Relaxed structures: PdAu3

One point defect at a time was put into PdAu3: Au vacancy (site 1 of 3); Au vacancy (site 3 of 3); H interstitial. The perfect cell has 32 atoms. Its lattice was held, and the atoms relaxed.

A neutral Au vacancy (site 1 of 3) in PdAu3 (Pmm2), 32-atom cell, relaxed in r2SCAN:
{"group": "Imm2", "cell": {"a": 9.547, "b": 11.549, "c": 9.79}, "sites": [["Au", "2a", 0, 0, 0.4228], ["Au", "2a", 0, 0, 0.9234], ["Au", "2b", 0, 0.5, 0.9235], ["Au", "4d", 0, 0.1262, 0.6746], ["Au", "4d", 0, 0.1265, 0.1765], ["Au", "4d", 0, 0.2502, 0.9228], ["Au", "4d", 0, 0.2563, 0.4233], ["Au", "4d", 0, 0.3782, 0.6712], ["Au", "4d", 0, 0.3794, 0.183], ["Au", "8e", 0.2456, 0.3773, 0.5022], ["Au", "8e", 0.2498, 0.3741, 0.0036], ["Pd", "4c", 0.2497, 0.5, 0.7522], ["Pd", "4c", 0.2498, 0.5, 0.2522], ["Pd", "8e", 0.2496, 0.2502, 0.2533]]}

A neutral Au vacancy (site 1 of 3) in PdAu3 (Pmm2), 32-atom cell, relaxed in PBEsol:
{"group": "Imm2", "cell": {"a": 9.444, "b": 11.426, "c": 9.715}, "sites": [["Au", "2a", 0, 0, 0.4224], ["Au", "2a", 0, 0, 0.923], ["Au", "2b", 0, 0.5, 0.9232], ["Au", "4d", 0, 0.1261, 0.6743], ["Au", "4d", 0, 0.1264, 0.1759], ["Au", "4d", 0, 0.2503, 0.9226], ["Au", "4d", 0, 0.2558, 0.423], ["Au", "4d", 0, 0.3779, 0.6709], ["Au", "4d", 0, 0.3791, 0.1822], ["Au", "8e", 0.2458, 0.3771, 0.5026], ["Au", "8e", 0.2498, 0.3742, 0.0039], ["Pd", "4c", 0.2496, 0.5, 0.2528], ["Pd", "4c", 0.2497, 0.5, 0.7525], ["Pd", "8e", 0.2496, 0.2502, 0.2535]]}

A neutral Au vacancy (site 3 of 3) in PdAu3 (Pmm2), 32-atom cell, relaxed in r2SCAN:
{"group": "Imm2", "cell": {"a": 9.547, "b": 11.549, "c": 9.79}, "sites": [["Au", "2a", 0, 0, 0.1733], ["Au", "2b", 0, 0.5, 0.1729], ["Au", "2b", 0, 0.5, 0.6746], ["Au", "4c", 0.2458, 0, 0.5079], ["Au", "4c", 0.249, 0, 0.0044], ["Au", "4d", 0, 0.1206, 0.9126], ["Au", "4d", 0, 0.122, 0.4261], ["Au", "4d", 0, 0.2446, 0.6731], ["Au", "4d", 0, 0.2492, 0.1736], ["Au", "4d", 0, 0.3735, 0.9204], ["Au", "4d", 0, 0.3744, 0.4219], ["Au", "8e", 0.2499, 0.2497, 0.5058], ["Pd", "8e", 0.2492, 0.1249, 0.7548], ["Pd", "8e", 0.2499, 0.1251, 0.2553]]}

A neutral Au vacancy (site 3 of 3) in PdAu3 (Pmm2), 32-atom cell, relaxed in PBEsol:
{"group": "Imm2", "cell": {"a": 9.444, "b": 11.426, "c": 9.715}, "sites": [["Au", "2a", 0, 0, 0.1734], ["Au", "2b", 0, 0.5, 0.1731], ["Au", "2b", 0, 0.5, 0.6743], ["Au", "4c", 0.2462, 0, 0.5077], ["Au", "4c", 0.2491, 0, 0.0044], ["Au", "4d", 0, 0.121, 0.9133], ["Au", "4d", 0, 0.1222, 0.4261], ["Au", "4d", 0, 0.2452, 0.6732], ["Au", "4d", 0, 0.2491, 0.1736], ["Au", "4d", 0, 0.3738, 0.9207], ["Au", "4d", 0, 0.3743, 0.4218], ["Au", "8e", 0.25, 0.2498, 0.5057], ["Pd", "8e", 0.249, 0.1248, 0.7546], ["Pd", "8e", 0.25, 0.1252, 0.2552]]}

A neutral H interstitial in PdAu3 (Pmm2), 32-atom cell, relaxed in r2SCAN:
33
Lattice="5.7745 4.7735 -4.8951 -5.7745 4.7735 -4.8951 5.7745 4.7735 4.8951" pbc="T T T"
Au 1.382 9.546 -7.338
Au 1.384 7.145 -5.656
Au 4.287 7.149 -5.658
Au 4.287 11.946 -5.659
Au -1.487 7.17 -5.643
Pd -2.937 4.772 -4.859
Pd -0.038 4.772 -4.859
Pd 2.849 4.773 -4.889
Pd 5.726 4.773 -4.889
Pd 2.762 9.544 -4.903
H 4.287 9.583 -4.21
Au -0.042 7.158 -3.225
Au 2.843 7.153 -3.237
Au 5.731 7.153 -3.237
Au 5.732 11.94 -3.237
Au -1.487 4.773 -2.424
Au 1.418 4.773 -2.443
Au 4.287 4.773 -2.434
Au 1.39 9.546 -2.421
Au 7.185 9.546 -2.421
Au 4.287 9.544 -2.329
Au 1.416 2.371 -0.761
Au 1.415 7.173 -0.761
Au 7.159 7.173 -0.761
Au 4.287 7.147 -0.747
Pd 0.038 4.771 -0.008
Pd 2.854 4.772 0.011
Pd 5.721 4.772 0.011
Au 2.841 2.385 1.67
Au 2.841 7.16 1.671
Au 5.733 7.16 1.671
Au 8.617 7.167 1.658
Au 4.287 4.773 2.457

A neutral H interstitial in PdAu3 (Pmm2), 32-atom cell, relaxed in PBEsol:
33
Lattice="5.7131 4.722 -4.8573 -5.7131 4.722 -4.8573 5.7131 4.722 4.8573" pbc="T T T"
Au 1.369 9.437 -7.278
Au -1.472 7.08 -5.604
Au 1.371 7.058 -5.614
Au 4.242 7.072 -5.612
Au 4.242 11.812 -5.62
Pd 2.735 9.424 -4.863
Pd -2.905 4.71 -4.823
Pd -0.038 4.71 -4.823
Pd 2.818 4.715 -4.847
Pd 5.665 4.715 -4.847
H 4.242 9.765 -4.188
Au -0.041 7.072 -3.203
Au 2.816 7.073 -3.211
Au 5.667 7.073 -3.211
Au 5.675 11.806 -3.209
Au -1.472 4.713 -2.405
Au 1.401 4.715 -2.421
Au 4.242 4.713 -2.411
Au 1.375 9.433 -2.4
Au 7.108 9.433 -2.4
Au 4.242 9.424 -2.325
Au 1.399 2.336 -0.757
Au 1.398 7.084 -0.756
Au 7.085 7.084 -0.756
Au 4.242 7.061 -0.742
Pd 0.035 4.702 -0.006
Pd 2.824 4.71 0.014
Pd 5.659 4.71 0.014
Au 8.521 7.084 1.648
Au 2.811 2.35 1.654
Au 2.813 7.074 1.658
Au 5.671 7.074 1.658
Au 4.242 4.715 2.444
